Relaxed structures: WMoS4

Sheets with different numbers of (100) layers were taken from layered WMoS4, stacked as in the bulk. Indices refer to the conventional cell of the ordered crystal (Pc). On the hexagonal axes of the simpler crystal in which Mo and W aren't told apart, (100) is of the type {0001}. Each sheet stands free in vacuum, and its atoms and in-plane lattice relaxed.

WMoS4 (Pc), relaxed in HSE06+D3 (VASP):
{"group": "Pc", "cell": {"a": 6.525, "b": 6.284, "c": 5.442, "beta": 106.18}, "sites": [["Mo", "2a", 0.002, 0.3754, 0.0017], ["S", "2a", 0.2495, 0.1252, 0.9161], ["S", "2a", 0.2495, 0.3752, 0.4173], ["S", "2a", 0.7545, 0.3751, 0.2519], ["S", "2a", 0.7546, 0.1251, 0.7507], ["W", "2a", 0.002, 0.1254, 0.4996]]}

WMoS4 (Pc), relaxed in rev-vdW-DF2 (VASP):
{"group": "Pc", "cell": {"a": 6.418, "b": 6.345, "c": 5.495, "beta": 106.57}, "sites": [["Mo", "2a", 0.002, 0.3753, 0.0017], ["S", "2a", 0.2574, 0.1251, 0.9184], ["S", "2a", 0.2575, 0.375, 0.4198], ["S", "2a", 0.7466, 0.375, 0.2497], ["S", "2a", 0.7468, 0.125, 0.7483], ["W", "2a", 0.002, 0.1254, 0.4996]]}

WMoS4 (Pc), relaxed in r2SCAN+D3(BJ) (VASP):
{"group": "Pc", "cell": {"a": 6.424, "b": 6.345, "c": 5.495, "beta": 106.56}, "sites": [["Mo", "2a", 0.002, 0.3753, 0.0018], ["S", "2a", 0.2545, 0.1248, 0.9172], ["S", "2a", 0.2548, 0.3748, 0.4193], ["S", "2a", 0.7493, 0.3748, 0.2508], ["S", "2a", 0.7496, 0.1248, 0.7488], ["W", "2a", 0.002, 0.1253, 0.4995]]}

A sheet of WMoS4 (Pc), 1 layer, relaxed in HSE06+D3 (VASP):
12
Lattice="5.4439 0 0 0 6.2858 0 0 0 16.1425" pbc="T T F"
S 0.905 0.787 6.518
S 3.633 2.358 6.518
S 0.911 3.928 6.518
S 3.626 5.499 6.518
W 4.531 0.788 8.071
Mo 1.82 2.36 8.071
Mo 4.542 3.926 8.071
W 1.809 5.498 8.071
S 0.905 0.787 9.625
S 3.633 2.358 9.625
S 0.911 3.928 9.625
S 3.626 5.499 9.625

A sheet of WMoS4 (Pc), 1 layer, relaxed in rev-vdW-DF2 (VASP):
12
Lattice="5.4866 0 0 0 6.335 0 0 0 16.1425" pbc="T T F"
S 0.911 0.792 6.5
S 3.662 2.376 6.499
S 0.918 3.959 6.499
S 3.654 5.543 6.5
W 4.567 0.794 8.071
Mo 1.834 2.378 8.071
Mo 4.578 3.957 8.071
W 1.824 5.541 8.071
S 0.911 0.792 9.643
S 3.662 2.376 9.644
S 0.918 3.959 9.644
S 3.654 5.543 9.643

A sheet of WMoS4 (Pc), 1 layer, relaxed in r2SCAN+D3(BJ) (VASP):
12
Lattice="5.4958 0 0 0 6.3456 0 0 0 16.1425" pbc="T T F"
S 0.911 0.792 6.514
S 3.67 2.378 6.513
S 0.922 3.967 6.513
S 3.659 5.553 6.514
W 4.574 0.795 8.071
Mo 1.838 2.381 8.071
Mo 4.586 3.964 8.071
W 1.826 5.55 8.071
S 0.911 0.792 9.628
S 3.67 2.378 9.63
S 0.922 3.967 9.63
S 3.659 5.553 9.628

A sheet of WMoS4 (Pc), 2 layers, relaxed in HSE06+D3 (VASP):
24
Lattice="5.4421 0 0 0 6.2839 0 0 0 22.295" pbc="T T F"
S 0.905 0.787 6.434
S 3.632 2.357 6.434
S 0.911 3.926 6.434
S 3.626 5.497 6.434
W 4.53 0.788 7.987
Mo 1.821 2.359 7.988
Mo 4.542 3.925 7.988
W 1.809 5.496 7.987
S 0.904 0.786 9.539
S 3.632 2.357 9.539
S 0.911 3.927 9.539
S 3.626 5.498 9.539
S 2.718 0.787 12.756
S 0.003 2.357 12.756
S 2.724 3.927 12.756
S 5.439 5.497 12.756
W 0.901 0.788 14.308
Mo 3.634 2.359 14.308
Mo 0.913 3.925 14.308
W 3.622 5.496 14.308
S 2.718 0.787 15.861
S 0.003 2.357 15.861
S 2.724 3.927 15.861
S 5.439 5.497 15.861

A sheet of WMoS4 (Pc), 2 layers, relaxed in rev-vdW-DF2 (VASP):
24
Lattice="5.4902 0 0 0 6.3393 0 0 0 22.295" pbc="T T F"
S 0.913 0.793 6.487
S 3.666 2.377 6.486
S 0.92 3.962 6.486
S 3.658 5.546 6.487
W 4.571 0.795 8.059
Mo 1.837 2.379 8.058
Mo 4.582 3.96 8.058
W 1.826 5.545 8.059
S 0.913 0.793 9.63
S 3.666 2.377 9.631
S 0.921 3.962 9.631
S 3.658 5.547 9.63
S 2.741 0.793 12.665
S 0.003 2.378 12.664
S 2.748 3.962 12.664
S 5.486 5.546 12.665
W 0.909 0.795 14.237
Mo 3.665 2.379 14.238
Mo 0.92 3.96 14.238
W 3.654 5.545 14.237
S 2.741 0.793 15.808
S 0.003 2.377 15.809
S 2.748 3.962 15.809
S 5.486 5.547 15.808

A sheet of WMoS4 (Pc), 2 layers, relaxed in r2SCAN+D3(BJ) (VASP):
24
Lattice="5.4946 0 0 0 6.3444 0 0 0 22.295" pbc="T T F"
S 0.911 0.792 6.488
S 3.67 2.378 6.486
S 0.922 3.967 6.486
S 3.659 5.552 6.488
W 4.573 0.795 8.045
Mo 1.839 2.381 8.045
Mo 4.586 3.963 8.045
W 1.826 5.549 8.045
S 0.911 0.792 9.601
S 3.67 2.378 9.602
S 0.922 3.967 9.602
S 3.658 5.553 9.601
S 2.742 0.792 12.694
S 0.006 2.378 12.693
S 2.753 3.967 12.693
S 5.489 5.552 12.694
W 0.909 0.795 14.25
Mo 3.669 2.381 14.251
Mo 0.922 3.963 14.251
W 3.657 5.549 14.25
S 2.742 0.792 15.807
S 0.006 2.378 15.809
S 2.753 3.967 15.809
S 5.489 5.553 15.807
